Relaxed structures: Zr3Co8Ni

One point defect at a time was put into Zr3Co8Ni: Zr-on-Co antisite (site 1 of 4); Zr vacancy (next to 12 Co and 4 Zr). The perfect cell has 36 atoms. Its lattice was held, and the atoms relaxed.

A neutral Zr-on-Co antisite (site 1 of 4) in Zr3Co8Ni (Cm), 36-atom cell, spin-polarized, relaxed in r2SCAN:
36
Lattice="-7.2588 -4.1909 0 0 -8.3817 0 2.4196 1.397 7.8528" pbc="T T T"
Co -4.843 -11.173 0.357
Zr -2.422 -6.986 0.357
Co 0 -2.799 0.357
Ni -2.413 -9.715 0.718
Ni -4.781 -5.615 0.718
Ni -0.064 -5.625 0.705
Co -4.862 -9.77 2.279
Co -6.053 -7.707 2.279
Co -6.045 -3.522 2.276
Co -3.615 -3.475 2.266
Co -1.234 -3.474 2.276
Co 0.023 -1.393 2.266
Co -3.693 -7.72 2.36
Co -1.14 -7.726 2.363
Co -2.422 -5.506 2.363
Zr -2.419 -9.761 3.519
Zr -4.823 -5.596 3.519
Zr -0.015 -5.596 3.509
Co -4.855 -8.391 4.272
Co -2.438 -4.139 4.273
Co 0.036 -0.041 4.273
Zr -2.424 -6.987 4.8
Zr -4.832 -2.796 4.762
Zr 0.001 -2.787 4.762
Co 0 -7.019 6.157
Co -1.239 -4.872 6.157
Co 1.231 -4.877 6.16
Co -3.643 -9.101 6.254
Co -1.22 -9.058 6.257
Co -4.864 -6.986 6.254
Co -3.616 -4.909 6.257
Co -2.393 -2.786 6.259
Co 1.23 -0.679 6.259
Zr -2.581 -7.078 7.822
Zr -4.682 -2.883 7.809
Zr 0.002 -2.613 7.809

A neutral Zr-on-Co antisite (site 1 of 4) in Zr3Co8Ni (Cm), 36-atom cell, spin-polarized, relaxed in PBEsol (doubtful: it relaxed to a cell whose proportions differ from the given one's by over 8%):
36
Lattice="-7.1258 -4.1141 0 0 -8.2282 0 2.3753 1.3714 7.7645" pbc="T T T"
Co -4.753 -10.967 0.357
Zr -2.375 -6.857 0.353
Co 0.002 -2.747 0.357
Ni -2.38 -9.541 0.688
Ni -4.702 -5.518 0.688
Ni -0.05 -5.514 0.682
Co -4.762 -9.614 2.258
Co -3.595 -7.561 2.331
Co -1.153 -7.562 2.339
Co -5.957 -7.545 2.258
Co -2.375 -5.446 2.339
Co -5.919 -3.433 2.257
Co -3.569 -3.409 2.25
Co -1.182 -3.41 2.257
Co 0.014 -1.386 2.25
Zr -4.752 -5.483 3.478
Zr 0.002 -5.484 3.476
Zr -2.374 -1.373 3.478
Co -4.76 -8.234 4.214
Co -2.395 -4.068 4.214
Co 0.03 -0.04 4.214
Zr -2.377 -6.858 4.742
Zr -4.747 -2.745 4.718
Zr 0 -2.738 4.718
Co 0.002 -6.894 6.093
Co -1.219 -4.78 6.093
Co 1.215 -4.784 6.1
Co -3.576 -8.928 6.175
Co -1.194 -8.896 6.174
Co -4.77 -6.861 6.175
Co -3.55 -4.814 6.174
Co -2.357 -2.744 6.182
Co 1.196 -0.669 6.182
Zr -2.544 -6.954 7.75
Zr -4.582 -2.841 7.743
Zr -0.001 -2.548 7.743

A neutral Zr vacancy (next to 12 Co and 4 Zr) in Zr3Co8Ni (Cm), 36-atom cell, spin-polarized, relaxed in r2SCAN:
35
Lattice="-7.2588 -4.1909 0 0 -8.3817 0 2.4196 1.397 7.8528" pbc="T T T"
Zr -7.246 -4.203 0.011
Zr -2.424 -4.174 0.011
Co -4.836 -11.168 0.337
Co -2.437 -6.995 0.291
Co 0.008 -2.795 0.337
Ni -2.443 -9.788 0.776
Ni -4.859 -5.604 0.776
Ni 0.041 -5.564 0.752
Co -3.684 -7.715 2.076
Co -4.89 -9.773 2.244
Co -6.069 -7.73 2.244
Co -1.215 -7.692 2.166
Co -2.43 -5.588 2.166
Co -6.004 -3.531 2.31
Co -3.6 -3.43 2.315
Co -1.221 -3.435 2.31
Co 0.068 -1.402 2.315
Zr -2.425 -9.39 3.675
Zr -4.505 -5.787 3.675
Zr -0.301 -5.762 3.655
Co -4.911 -8.423 4.257
Co -2.411 -4.113 4.275
Co 0.072 -0.031 4.275
Zr -4.833 -11.171 4.723
Zr 0.007 -2.791 4.723
Co -3.66 -9.085 6.244
Co -4.859 -7.009 6.244
Co 0.014 -7.019 6.232
Co -3.618 -4.871 6.246
Co -1.232 -4.86 6.232
Co -1.188 -0.698 6.246
Co 1.198 -4.896 6.268
Co -2.419 -2.771 6.289
Co 1.23 -0.71 6.289
Zr -2.443 -6.998 7.612

A neutral Zr vacancy (next to 12 Co and 4 Zr) in Zr3Co8Ni (Cm), 36-atom cell, spin-polarized, relaxed in PBEsol (doubtful: it relaxed to a cell whose proportions differ from the given one's by over 8%):
35
Lattice="-7.1258 -4.1141 0 0 -8.2282 0 2.3753 1.3714 7.7645" pbc="T T T"
Co -4.749 -10.956 0.333
Co -2.383 -6.862 0.307
Co 0.014 -2.749 0.333
Ni -2.405 -9.605 0.764
Ni -4.77 -5.508 0.764
Ni 0.035 -5.465 0.756
Co -3.602 -7.565 2.104
Co -4.806 -9.59 2.21
Co -5.958 -7.595 2.21
Co -1.182 -7.555 2.183
Co -2.384 -5.474 2.183
Co -5.892 -3.467 2.271
Co -3.54 -3.353 2.274
Co -1.198 -3.369 2.271
Co 0.077 -1.389 2.274
Zr -2.38 -9.293 3.636
Zr -4.487 -5.643 3.636
Zr -0.252 -5.631 3.629
Co -4.829 -8.274 4.199
Co -2.374 -4.024 4.218
Co 0.079 -0.044 4.218
Zr -4.749 -10.969 4.68
Zr 0.002 -2.742 4.68
Co -3.599 -8.926 6.168
Co -4.779 -6.881 6.168
Co 0.024 -6.884 6.166
Co -3.56 -4.766 6.172
Co -1.199 -4.765 6.166
Co 1.188 -4.799 6.192
Co -2.377 -2.74 6.211
Co -1.157 -0.7 6.172
Co 1.189 -0.688 6.211
Zr -2.387 -6.864 7.518
Zr -4.745 -2.746 7.748
Zr 0 -2.736 7.748
